Monoclinic HfV2C3 from first principles

This crystal was modelled from HfTa2C3 (C2/m; itself made from TaC by substitution) by replacing Ta by V.

GPAW relaxed the cell in PBE, with GPAW's PBE PAW data sets, plane waves to 550 eV, Gaussian smearing of 0.1 eV. A copy was also relaxed with the machine-learned potential SevenNet-l3i5.

Computing times, on virtual CPUs of a shared server
Method | k-points | One run
PBE (GPAW) | 8×8×7 | 3.4 min on 8 CPUs
SevenNet-l3i5 | n/a | 1 s on 1 CPU
One run is the wall time to compute the 12-atom cell from scratch, at fixed geometry with those k-points, plus any analysis of its bands, orbitals and charges, which differs between methods.

The density of states is a broadened average over interpolated bands, and can be 20% or more from the value at the Fermi level itself. The formation energy's elemental references include diamond-cubic C.

The crystal is monoclinic (C2/m). Its primitive cell in POSCAR format:
HfV2C3
1.0
-4.6106 2.6625 0.0001
4.6106 2.6625 0.0001
0 -1.7742 -5.0114
C Hf V
6 2 4
Direct
0.9119 0.5893 0.7349
0.5893 0.9119 0.7349
0.4107 0.0881 0.2651
0.2337 0.2337 0.7314
0.0881 0.4107 0.2651
0.7663 0.7663 0.2686
0.6667 0.3333 0
0.3333 0.6667 0
0 0 0
0.5 0.5 0.5
0.1653 0.8347 0.5
0.8347 0.1653 0.5

Formation energy (eV/atom): PBE gives −0.541, SevenNet-l3i5 gives −0.554
Volume per atom (Å³): PBE gives 10.25, SevenNet-l3i5 gives 10.15
Bulk modulus (GPa): SevenNet-l3i5 gives 270
Density of states within 0.4 eV of E_F (states/eV per atom): PBE gives 0.47

It has no band gap in PBE, and the states at the Fermi level are mainly V d.

At 0 K, SevenNet-l3i5 finds no imaginary vibration at the zone centre.